Relaxed structures: WS3

One point defect at a time was put into WS3: S vacancy (3-fold site); W vacancy; Li interstitial. The perfect cell has 32 atoms. Its lattice was held, and the atoms relaxed.

A neutral S vacancy (3-fold site) in WS3 (Imma), 32-atom cell, relaxed in PBEsol (GPAW):
31
Lattice="-5.5014 6.7111 0 5.5014 6.7111 0 5.5014 0 -8.1506" pbc="T T T"
W 8.137 3.232 -8.131
W 0.115 6.835 -8.131
S 1.31 5.018 -7.318
S 6.942 5.049 -7.318
S 1.375 8.389 -7.187
S 6.877 8.389 -7.244
S -1.122 6.767 -6.164
S 3.873 10.011 -6.164
S 3.779 3.376 -6.133
S 4.473 6.69 -6.133
S 1.353 5.034 -4.989
S 6.9 5.033 -4.989
S 6.877 8.389 -4.925
S 1.375 8.389 -4.837
W 2.802 3.408 -4.085
W -0.004 6.702 -4.072
W 5.45 6.659 -4.085
W 2.755 10.076 -4.072
S -1.375 5.033 -3.154
S -1.404 8.378 -3.15
S 4.155 8.4 -3.15
S 4.126 5.033 -3.062
S 1.192 6.603 -2.053
S 1.559 10.175 -2.053
S 1.605 3.561 -2.016
S 6.647 6.505 -2.016
S -1.375 5.033 -0.937
S 4.066 8.277 -0.935
S -1.316 8.501 -0.935
W 0.017 6.716 -0.029
W 2.734 10.061 -0.029

A neutral W vacancy in WS3 (Imma), 32-atom cell, relaxed in PBEsol (GPAW):
{"group": "C2/m", "cell": {"a": 11.003, "b": 13.422, "c": 9.834, "beta": 124.02}, "sites": [["S", "4i", 0.0159, 0.5, 0.775], ["S", "4i", 0.027, 0, 0.7545], ["S", "8j", 0.0211, 0.253, 0.2497], ["S", "8j", 0.18, 0.3746, 0.6141], ["S", "8j", 0.1803, 0.1248, 0.613], ["S", "8j", 0.1821, 0.3741, 0.1128], ["S", "8j", 0.1868, 0.1268, 0.1279], ["W", "2c", 0, 0, 0.5], ["W", "4f", 0.25, 0.25, 0.5], ["W", "4g", 0, 0.2518, 0], ["W", "4i", 0.2434, 0.5, 0.9903]]}

A neutral Li interstitial in WS3 (Imma), 32-atom cell, relaxed in PBEsol (GPAW):
{"group": "C2/m", "cell": {"a": 11.003, "b": 13.422, "c": 9.834, "beta": 124.02}, "sites": [["Li", "2a", 0, 0, 0], ["S", "4i", 0.0149, 0.5, 0.747], ["S", "4i", 0.0236, 0, 0.7532], ["S", "8j", 0.0203, 0.2456, 0.2497], ["S", "8j", 0.1764, 0.3755, 0.1133], ["S", "8j", 0.1788, 0.3745, 0.6103], ["S", "8j", 0.1812, 0.1243, 0.6095], ["S", "8j", 0.1907, 0.1289, 0.1115], ["W", "2c", 0, 0, 0.5], ["W", "2d", 0, 0.5, 0.5], ["W", "4f", 0.25, 0.25, 0.5], ["W", "4g", 0, 0.2484, 0], ["W", "4i", 0.2387, 0.5, 0.999]]}
